Computed properties of Ta2S3 (P21/m)

The starting structure is a calculated one, made by putting other elements into a structure from the Materials Project or the Crystallography Open Database and relaxing it with the learned potential PET-OMat.

How was it computed?
We optimised the atoms and lattice with plane-wave r2SCAN in our DFT code, keeping the symmetry. For comparison we relaxed it with PBEsol (our DFT code) and the machine-learned potential PET-OMAD-S.

Computing times, on virtual CPUs of a shared AMD EPYC server
Method | k-points | One run
r2SCAN (our DFT code) | 5×10×4 | 54 s on 1 CPU
r2SCAN (VASP) | 5×10×4 | not given
PBEsol (our DFT code) | 5×10×4 | 39 s on 1 CPU
r2SCAN+SOC (our DFT code) | 5×10×4 | 2.1 min on 2 CPUs
HSE06 (our DFT code) | 3×5×2 | 73 s on 1 CPU
HSE03 (VASP) | 3×5×2 | not given
PET-OMAD-S | n/a | under 1 s on 1 CPU
One run is the wall time to compute the 10-atom cell from scratch, at fixed geometry with those k-points, plus any analysis of its bands, orbitals and charges, which differs between methods.

The formation energy's elemental references include the S8 molecule. The density of states is a broadened average over interpolated bands, and can be 20% or more from the value at the Fermi level itself.

Where are the atoms?
data_Ta2S3
_symmetry_space_group_name_H-M 'P21/m'
_symmetry_Int_Tables_number 11
_cell_length_a 6.218
_cell_length_b 3.315
_cell_length_c 8.866
_cell_angle_alpha 90
_cell_angle_beta 102.88
_cell_angle_gamma 90
loop_
_atom_site_label
_atom_site_fract_x
_atom_site_fract_y
_atom_site_fract_z
S1 0.48 0.25 0.6998
S2 0.7353 0.75 0.0136
S3 0.0339 0.25 0.3442
Ta1 0.1182 0.75 0.1368
Ta2 0.6849 0.25 0.493

What does the calculation predict?
Property | r2SCAN | PBEsol | PET-OMAD-S
Formation energy (eV/atom) | −1.173 | −1.125 | −1.130
Volume per atom (Å³) | 17.82 | 17.07 | 17.11
Bulk modulus (GPa) | n/a | 110 | 106
Density of states at E_F (states/eV per atom) | 0.44 | 0.39 | n/a
Shear modulus (GPa) | n/a | 61 | 51
Debye temperature from elasticity (K) | n/a | 335 | 310
Highest phonon at Γ (cm⁻¹) | n/a | 414 | 410

It has no band gap in r2SCAN, and the states at the Fermi level are mainly Ta d.

What is known of its stability?
At 0 K, PBEsol finds no imaginary vibration at the zone centre.